Trigonal NiLi2Mn2O6 from first principles

NiLi2Mn2O6 was built from MgAg2Mn2O6 (R-3) by replacing Mg by Ni, then replacing Ag by Li.

Method
PBEsol: plane-wave DFT (VASP), gave the structure
HSE06: hybrid DFT (VASP), at the PBEsol geometry
PET-OMat-S+D3(BJ): machine-learned potential, relaxed for itself

Computing times, on virtual CPUs of a shared AMD EPYC server
Method | k-points | One run
PBEsol (VASP) | 7×7×7 | not given
r2SCAN (VASP) | 7×7×7 | not given
TM (VASP) | 7×7×7 | not given
B1WC (VASP) | 3×3×3 | not given
HSE06 (VASP) | 3×3×3 | not given
PET-OMat-S+D3(BJ) | n/a | under 1 s on 1 CPU
PBEsol+DMFT (w2dynamics) | 8×8×8 | 41 min on 8 CPUs
One run is the wall time to compute the 11-atom cell from scratch, at fixed geometry with those k-points, plus any analysis of its bands, orbitals and charges, which differs between methods. Semilocal runs correct the energies, forces and stresses of B1WC (VASP) and HSE06 (VASP) for a coarse k-mesh, and a single run's time leaves them out. DMFT's k-points and times are for primitive cells, which can have fewer atoms, and one run covers its bands and all the iterations of its loop.

The relaxed crystal lies within 0.1 Å of the higher symmetry R-3. In a test of crystals so near a higher symmetry, about one in twenty had stopped over 1 meV per atom short of its minimum. The formation energy's elemental references include antiferromagnetic fcc Mn. The HSE06 k-mesh is coarse, which can put its gap about 0.05 eV off. Bulk NiLi2Mn2O6 was computed with one antiparallel order, which can lower its symmetry. At its relaxed geometry under PBEsol, the parallel order ends about 40 meV per magnetic atom higher, and no other order was tried.

Structure
The crystal is trigonal (R3). Its primitive cell in fractional coordinates:
a, b, c = 4.883, 4.883, 5.673 Å; α, β, γ = 90°, 115.49°, 120°
O 0.7859 0.0598 0.2125
O 0.2147 0.9425 0.7865
O 0.4865 0.4267 0.2125
O 0.5142 0.5717 0.7865
O 0.1527 0.726 0.2125
O 0.844 0.2723 0.7865
Ni 0.001 0.0005 0.0015
Mn 0.3184 0.6592 0.9776
Mn 0.6812 0.3406 0.0219
Li 0.6677 0.8338 0.5015
Li 0.3337 0.1669 0.5006

Properties
Property | Method and value
Band gap (eV) | PBEsol gives 0.89, HSE06 gives 3.22
Formation energy (eV/atom) | PBEsol gives −1.719
Spin moment per atom (μB) | PBEsol gives 0.18, HSE06 gives 0.18
Volume per atom (Å³) | PBEsol gives 9.24, PET-OMat-S+D3(BJ) gives 9.52
Bulk modulus (GPa) | PET-OMat-S+D3(BJ) gives 103

In PBEsol the valence edge is mainly Ni d and O p; the conduction edge is mainly Mn d. Dynamical mean-field theory (PBEsol+DMFT in w2dynamics; U = 6.8 eV and J = 0.76 eV on Mn d; U = 8.9 eV and J = 0.93 eV on Ni d; a static U of 8 eV on O p) describes the paramagnet at 600 K. Such results depend on U and J, and a gap is typically 0.6 eV off. The paramagnet is an insulator, whose states are 51% Ni and Mn d just below the gap and 82% just above. It has a gap of about 2.4 eV and unscreened d moments of up to 2.9 μB.

Stability
At 0 K, PET-OMat-S+D3(BJ) finds no imaginary vibration in a supercell of 44 atoms.